Relaxed structures: IrPtAl2

In IrPtAl2, every Ir atom was replaced by Cu, Ru or Rh. Each began in the structure of IrPtAl2, and the atoms and the lattice relaxed within its symmetry.

IrPtAl2 (Cmmm), relaxed in PBEsol (our DFT code):
{"group": "Cmmm", "cell": {"a": 5.701, "b": 6.741, "c": 2.883}, "sites": [["Al", "4f", 0.25, 0.25, 0.5], ["Ir", "2a", 0, 0, 0], ["Pt", "2b", 0, 0.5, 0]]}

IrPtAl2 (Cmmm), relaxed in vdW-DF-cx (VASP):
{"group": "Cmmm", "cell": {"a": 5.721, "b": 6.746, "c": 2.896}, "sites": [["Al", "4f", 0.25, 0.25, 0.5], ["Ir", "2a", 0, 0, 0], ["Pt", "2b", 0, 0.5, 0]]}

IrPtAl2 (Cmmm), relaxed in N12 (VASP):
{"group": "Cmmm", "cell": {"a": 5.697, "b": 6.702, "c": 2.889}, "sites": [["Al", "4f", 0.25, 0.25, 0.5], ["Ir", "2a", 0, 0, 0], ["Pt", "2b", 0, 0.5, 0]]}

IrPtAl2 (Cmmm), relaxed in r2SCAN+SOC (our DFT code):
{"group": "Cmmm", "cell": {"a": 5.709, "b": 6.745, "c": 2.889}, "sites": [["Al", "4f", 0.25, 0.25, 0.5], ["Ir", "2a", 0, 0, 0], ["Pt", "2b", 0, 0.5, 0]]}

IrPtAl2 (Cmmm), relaxed in HSE06 (our DFT code):
{"group": "Cmmm", "cell": {"a": 5.701, "b": 6.734, "c": 2.887}, "sites": [["Al", "4f", 0.25, 0.25, 0.5], ["Ir", "2a", 0, 0, 0], ["Pt", "2b", 0, 0.5, 0]]}

IrPtAl2 (Cmmm), relaxed in HSEsol (our DFT code):
{"group": "Cmmm", "cell": {"a": 5.67, "b": 6.701, "c": 2.869}, "sites": [["Al", "4f", 0.25, 0.25, 0.5], ["Ir", "2a", 0, 0, 0], ["Pt", "2b", 0, 0.5, 0]]}

CuPtAl2 (started in Cmmm), relaxed in PBEsol (our DFT code) (doubtful: it relaxed to a cell whose proportions differ from the given one's by over 8%):
{"group": "P4/mmm", "cell": {"a": 4.079, "c": 3.288}, "sites": [["Al", "2e", 0, 0.5, 0.5], ["Cu", "1a", 0, 0, 0], ["Pt", "1c", 0.5, 0.5, 0]]}

CuPtAl2 (Cmmm), relaxed in vdW-DF-cx (VASP):
{"group": "Cmmm", "cell": {"a": 5.785, "b": 5.786, "c": 3.3}, "sites": [["Al", "4f", 0.25, 0.25, 0.5], ["Cu", "2a", 0, 0, 0], ["Pt", "2b", 0, 0.5, 0]]}

CuPtAl2 (Cmmm), relaxed in N12 (VASP):
{"group": "Cmmm", "cell": {"a": 5.777, "b": 5.778, "c": 3.266}, "sites": [["Al", "4f", 0.25, 0.25, 0.5], ["Cu", "2a", 0, 0, 0], ["Pt", "2b", 0, 0.5, 0]]}

CuPtAl2 (Cmmm), relaxed in HSE06 (our DFT code):
{"group": "Cmmm", "cell": {"a": 5.839, "b": 5.846, "c": 3.239}, "sites": [["Al", "4f", 0.25, 0.25, 0.5], ["Cu", "2a", 0, 0, 0], ["Pt", "2b", 0, 0.5, 0]]}

CuPtAl2 (Cmmm), relaxed in HSEsol (our DFT code):
{"group": "Cmmm", "cell": {"a": 5.802, "b": 5.806, "c": 3.214}, "sites": [["Al", "4f", 0.25, 0.25, 0.5], ["Cu", "2a", 0, 0, 0], ["Pt", "2b", 0, 0.5, 0]]}

RuPtAl2 (P4/mmm), relaxed in vdW-DF-cx (VASP):
{"group": "P4/mmm", "cell": {"a": 4.179, "c": 3.12}, "sites": [["Al", "2e", 0, 0.5, 0.5], ["Pt", "1c", 0.5, 0.5, 0], ["Ru", "1a", 0, 0, 0]]}

RuPtAl2 (started in P4/mmm), relaxed in N12 (VASP):
{"group": "Cmmm", "cell": {"a": 5.867, "b": 5.868, "c": 3.135}, "sites": [["Al", "4f", 0.25, 0.25, 0.5], ["Pt", "2b", 0, 0.5, 0], ["Ru", "2a", 0, 0, 0]]}

RuPtAl2 (P4/mmm), relaxed in r2SCAN+SOC (our DFT code):
{"group": "P4/mmm", "cell": {"a": 4.174, "c": 3.119}, "sites": [["Al", "2e", 0, 0.5, 0.5], ["Pt", "1c", 0.5, 0.5, 0], ["Ru", "1a", 0, 0, 0]]}

RuPtAl2 (P4/mmm), relaxed in HSEsol (our DFT code):
{"group": "P4/mmm", "cell": {"a": 4.146, "c": 3.085}, "sites": [["Al", "2e", 0, 0.5, 0.5], ["Pt", "1c", 0.5, 0.5, 0], ["Ru", "1a", 0, 0, 0]]}

RhPtAl2 (Cmmm), relaxed in vdW-DF-cx (VASP):
{"group": "Cmmm", "cell": {"a": 5.739, "b": 6.605, "c": 2.919}, "sites": [["Al", "4f", 0.25, 0.25, 0.5], ["Pt", "2b", 0, 0.5, 0], ["Rh", "2a", 0, 0, 0]]}

RhPtAl2 (Cmmm), relaxed in N12 (VASP):
{"group": "Cmmm", "cell": {"a": 5.708, "b": 6.53, "c": 2.943}, "sites": [["Al", "4f", 0.25, 0.25, 0.5], ["Pt", "2b", 0, 0.5, 0], ["Rh", "2a", 0, 0, 0]]}

RhPtAl2 (Cmmm), relaxed in r2SCAN+SOC (our DFT code):
{"group": "Cmmm", "cell": {"a": 5.74, "b": 6.599, "c": 2.914}, "sites": [["Al", "4f", 0.25, 0.25, 0.5], ["Pt", "2b", 0, 0.5, 0], ["Rh", "2a", 0, 0, 0]]}

RhPtAl2 (Cmmm), relaxed in HSE06 (our DFT code):
{"group": "Cmmm", "cell": {"a": 5.708, "b": 6.66, "c": 2.893}, "sites": [["Al", "4f", 0.25, 0.25, 0.5], ["Pt", "2b", 0, 0.5, 0], ["Rh", "2a", 0, 0, 0]]}

RhPtAl2 (Cmmm), relaxed in HSEsol (our DFT code):
{"group": "Cmmm", "cell": {"a": 5.672, "b": 6.635, "c": 2.87}, "sites": [["Al", "4f", 0.25, 0.25, 0.5], ["Pt", "2b", 0, 0.5, 0], ["Rh", "2a", 0, 0, 0]]}

CuPtAl2 (Cmmm), held on the lattice of IrPtAl2, relaxed in r2SCAN (our DFT code):
{"group": "Cmmm", "cell": {"a": 5.717, "b": 6.734, "c": 2.893}, "sites": [["Al", "4f", 0.25, 0.25, 0.5], ["Cu", "2a", 0, 0, 0], ["Pt", "2b", 0, 0.5, 0]]}

CuPtAl2 (Cmmm), held on the lattice of IrPtAl2, relaxed in PBEsol (our DFT code):
{"group": "Cmmm", "cell": {"a": 5.701, "b": 6.741, "c": 2.883}, "sites": [["Al", "4f", 0.25, 0.25, 0.5], ["Cu", "2a", 0, 0, 0], ["Pt", "2b", 0, 0.5, 0]]}

CuPtAl2 (Cmmm), held on the lattice of IrPtAl2, relaxed in vdW-DF-cx (VASP):
{"group": "Cmmm", "cell": {"a": 5.721, "b": 6.746, "c": 2.896}, "sites": [["Al", "4f", 0.25, 0.25, 0.5], ["Cu", "2a", 0, 0, 0], ["Pt", "2b", 0, 0.5, 0]]}

CuPtAl2 (Cmmm), held on the lattice of IrPtAl2, relaxed in N12 (VASP):
{"group": "Cmmm", "cell": {"a": 5.697, "b": 6.702, "c": 2.889}, "sites": [["Al", "4f", 0.25, 0.25, 0.5], ["Cu", "2a", 0, 0, 0], ["Pt", "2b", 0, 0.5, 0]]}

CuPtAl2 (Cmmm), held on the lattice of IrPtAl2, relaxed in r2SCAN+SOC (our DFT code):
{"group": "Cmmm", "cell": {"a": 5.709, "b": 6.745, "c": 2.889}, "sites": [["Al", "4f", 0.25, 0.25, 0.5], ["Cu", "2a", 0, 0, 0], ["Pt", "2b", 0, 0.5, 0]]}

CuPtAl2 (Cmmm), held on the lattice of IrPtAl2, relaxed in HSE06 (our DFT code):
{"group": "Cmmm", "cell": {"a": 5.701, "b": 6.734, "c": 2.886}, "sites": [["Al", "4f", 0.25, 0.25, 0.5], ["Cu", "2a", 0, 0, 0], ["Pt", "2b", 0, 0.5, 0]]}

CuPtAl2 (Cmmm), held on the lattice of IrPtAl2, relaxed in HSEsol (our DFT code):
{"group": "Cmmm", "cell": {"a": 5.67, "b": 6.701, "c": 2.869}, "sites": [["Al", "4f", 0.25, 0.25, 0.5], ["Cu", "2a", 0, 0, 0], ["Pt", "2b", 0, 0.5, 0]]}
